Relaxed structures: MgHf2Ti

In MgHf2Ti, every Mg atom was replaced by In or Hg. Each began in the structure of MgHf2Ti, and the atoms and the lattice relaxed within its symmetry.

MgHf2Ti (P4/mmm), relaxed in LDA (Quantum ESPRESSO):
{"group": "P4/mmm", "cell": {"a": 2.958, "c": 9.019}, "sites": [["Hf", "2h", 0.5, 0.5, 0.2755], ["Mg", "1a", 0, 0, 0], ["Ti", "1b", 0, 0, 0.5]]}

MgHf2Ti (P4/mmm), relaxed in mBEEF (VASP):
{"group": "P4/mmm", "cell": {"a": 2.984, "c": 9.178}, "sites": [["Hf", "2h", 0.5, 0.5, 0.2761], ["Mg", "1a", 0, 0, 0], ["Ti", "1b", 0, 0, 0.5]]}

MgHf2Ti (P4/mmm), relaxed in r2SCAN+SOC (our DFT code):
{"group": "P4/mmm", "cell": {"a": 3.014, "c": 9.238}, "sites": [["Hf", "2h", 0.5, 0.5, 0.2755], ["Mg", "1a", 0, 0, 0], ["Ti", "1b", 0, 0, 0.5]]}

MgHf2Ti (P4/mmm), relaxed in WC (SIESTA):
{"group": "P4/mmm", "cell": {"a": 2.996, "c": 9.152}, "sites": [["Hf", "2h", 0.5, 0.5, 0.2759], ["Mg", "1a", 0, 0, 0], ["Ti", "1b", 0, 0, 0.5]]}

InHf2Ti (P4/mmm), relaxed in PBEsol (our DFT code):
{"group": "P4/mmm", "cell": {"a": 3.022, "c": 8.842}, "sites": [["Hf", "2h", 0.5, 0.5, 0.2671], ["In", "1a", 0, 0, 0], ["Ti", "1b", 0, 0, 0.5]]}

InHf2Ti (P4/mmm), relaxed in LDA (Quantum ESPRESSO):
{"group": "P4/mmm", "cell": {"a": 2.988, "c": 8.735}, "sites": [["Hf", "2h", 0.5, 0.5, 0.267], ["In", "1a", 0, 0, 0], ["Ti", "1b", 0, 0, 0.5]]}

InHf2Ti (P4/mmm), relaxed in mBEEF (VASP):
{"group": "P4/mmm", "cell": {"a": 3.026, "c": 8.846}, "sites": [["Hf", "2h", 0.5, 0.5, 0.2667], ["In", "1a", 0, 0, 0], ["Ti", "1b", 0, 0, 0.5]]}

InHf2Ti (P4/mmm), relaxed in r2SCAN+SOC (our DFT code):
{"group": "P4/mmm", "cell": {"a": 3.048, "c": 8.936}, "sites": [["Hf", "2h", 0.5, 0.5, 0.2651], ["In", "1a", 0, 0, 0], ["Ti", "1b", 0, 0, 0.5]]}

InHf2Ti (P4/mmm), relaxed in HSE06 (our DFT code):
{"group": "P4/mmm", "cell": {"a": 3.051, "c": 9.008}, "sites": [["Hf", "2h", 0.5, 0.5, 0.2648], ["In", "1a", 0, 0, 0], ["Ti", "1b", 0, 0, 0.5]]}

HgHf2Ti (P4/mmm), relaxed in PBEsol (our DFT code):
{"group": "P4/mmm", "cell": {"a": 3.053, "c": 8.449}, "sites": [["Hf", "2h", 0.5, 0.5, 0.2603], ["Hg", "1a", 0, 0, 0], ["Ti", "1b", 0, 0, 0.5]]}

HgHf2Ti (P4/mmm), relaxed in LDA (Quantum ESPRESSO):
{"group": "P4/mmm", "cell": {"a": 3.019, "c": 8.376}, "sites": [["Hf", "2h", 0.5, 0.5, 0.2607], ["Hg", "1a", 0, 0, 0], ["Ti", "1b", 0, 0, 0.5]]}

HgHf2Ti (P4/mmm), relaxed in mBEEF (VASP):
{"group": "P4/mmm", "cell": {"a": 3.051, "c": 8.473}, "sites": [["Hf", "2h", 0.5, 0.5, 0.2593], ["Hg", "1a", 0, 0, 0], ["Ti", "1b", 0, 0, 0.5]]}

HgHf2Ti (P4/mmm), relaxed in r2SCAN+SOC (our DFT code):
{"group": "P4/mmm", "cell": {"a": 3.084, "c": 8.482}, "sites": [["Hf", "2h", 0.5, 0.5, 0.2574], ["Hg", "1a", 0, 0, 0], ["Ti", "1b", 0, 0, 0.5]]}

HgHf2Ti (P4/mmm), relaxed in HSE06 (our DFT code):
{"group": "P4/mmm", "cell": {"a": 3.064, "c": 8.73}, "sites": [["Hf", "2h", 0.5, 0.5, 0.2598], ["Hg", "1a", 0, 0, 0], ["Ti", "1b", 0, 0, 0.5]]}

HgHf2Ti (P4/mmm), relaxed in WC (SIESTA):
{"group": "P4/mmm", "cell": {"a": 3.069, "c": 8.323}, "sites": [["Hf", "2h", 0.5, 0.5, 0.2589], ["Hg", "1a", 0, 0, 0], ["Ti", "1b", 0, 0, 0.5]]}

HgHf2Ti (P4/mmm), held on the lattice of MgHf2Ti, relaxed in r2SCAN (our DFT code):
{"group": "P4/mmm", "cell": {"a": 3.012, "c": 9.27}, "sites": [["Hf", "2h", 0.5, 0.5, 0.2655], ["Hg", "1a", 0, 0, 0], ["Ti", "1b", 0, 0, 0.5]]}

HgHf2Ti (P4/mmm), held on the lattice of MgHf2Ti, relaxed in PBEsol (our DFT code):
{"group": "P4/mmm", "cell": {"a": 2.99, "c": 9.134}, "sites": [["Hf", "2h", 0.5, 0.5, 0.2656], ["Hg", "1a", 0, 0, 0], ["Ti", "1b", 0, 0, 0.5]]}

HgHf2Ti (P4/mmm), held on the lattice of MgHf2Ti, relaxed in LDA (Quantum ESPRESSO):
{"group": "P4/mmm", "cell": {"a": 2.958, "c": 9.02}, "sites": [["Hf", "2h", 0.5, 0.5, 0.2652], ["Hg", "1a", 0, 0, 0], ["Ti", "1b", 0, 0, 0.5]]}

HgHf2Ti (P4/mmm), held on the lattice of MgHf2Ti, relaxed in mBEEF (VASP):
{"group": "P4/mmm", "cell": {"a": 2.984, "c": 9.178}, "sites": [["Hf", "2h", 0.5, 0.5, 0.2657], ["Hg", "1a", 0, 0, 0], ["Ti", "1b", 0, 0, 0.5]]}

HgHf2Ti (P4/mmm), held on the lattice of MgHf2Ti, relaxed in r2SCAN+SOC (our DFT code):
{"group": "P4/mmm", "cell": {"a": 3.014, "c": 9.237}, "sites": [["Hf", "2h", 0.5, 0.5, 0.2638], ["Hg", "1a", 0, 0, 0], ["Ti", "1b", 0, 0, 0.5]]}

HgHf2Ti (P4/mmm), held on the lattice of MgHf2Ti, relaxed in HSE06 (our DFT code):
{"group": "P4/mmm", "cell": {"a": 3.021, "c": 9.354}, "sites": [["Hf", "2h", 0.5, 0.5, 0.2674], ["Hg", "1a", 0, 0, 0], ["Ti", "1b", 0, 0, 0.5]]}
